Relaxed structures: BaIr

The crystal structure of BaIr was changed from R-3m to Pnma or Cmcm. The composition was held, and the atoms and the lattice relaxed within each structure's symmetry.

BaIr (R-3m), relaxed in r2SCAN (VASP):
{"group": "R-3m", "cell": {"a": 4.394, "c": 27.149}, "sites": [["Ba", "6c", 0, 0, 0.0777], ["Ir", "6c", 0, 0, 0.3333]]}

BaIr (R-3m), relaxed in PBEsol (GPAW):
{"group": "R-3m", "cell": {"a": 4.361, "c": 26.229}, "sites": [["Ba", "6c", 0, 0, 0.0795], ["Ir", "6c", 0, 0, 0.3333]]}

BaIr (R-3m), relaxed in OFR2 (VASP):
{"group": "R-3m", "cell": {"a": 4.368, "c": 26.496}, "sites": [["Ba", "6c", 0, 0, 0.0786], ["Ir", "6c", 0, 0, 0.3333]]}

BaIr (Pnma), relaxed in r2SCAN (VASP):
{"group": "Pnma", "cell": {"a": 9.036, "b": 4.621, "c": 5.875}, "sites": [["Ba", "4c", 0.1764, 0.25, 0.0666], ["Ir", "4c", 0.0191, 0.25, 0.5543]]}

BaIr (Pnma), relaxed in PBEsol (GPAW):
{"group": "Pnma", "cell": {"a": 8.948, "b": 4.568, "c": 5.842}, "sites": [["Ba", "4c", 0.1759, 0.25, 0.0684], ["Ir", "4c", 0.0198, 0.25, 0.5568]]}

BaIr (Pnma), relaxed in OFR2 (VASP):
{"group": "Pnma", "cell": {"a": 8.909, "b": 4.607, "c": 5.787}, "sites": [["Ba", "4c", 0.1761, 0.25, 0.0665], ["Ir", "4c", 0.0193, 0.25, 0.5555]]}

BaIr (Cmcm), relaxed in r2SCAN (VASP):
{"group": "Cmcm", "cell": {"a": 4.982, "b": 10.79, "c": 4.608}, "sites": [["Ba", "4c", 0, 0.1468, 0.75], ["Ir", "4c", 0, 0.4654, 0.75]]}

BaIr (Cmcm), relaxed in PBEsol (GPAW):
{"group": "Cmcm", "cell": {"a": 4.924, "b": 10.711, "c": 4.567}, "sites": [["Ba", "4c", 0, 0.1475, 0.75], ["Ir", "4c", 0, 0.4645, 0.75]]}

BaIr (Cmcm), relaxed in OFR2 (VASP):
{"group": "Cmcm", "cell": {"a": 4.916, "b": 10.614, "c": 4.595}, "sites": [["Ba", "4c", 0, 0.1473, 0.75], ["Ir", "4c", 0, 0.4647, 0.75]]}
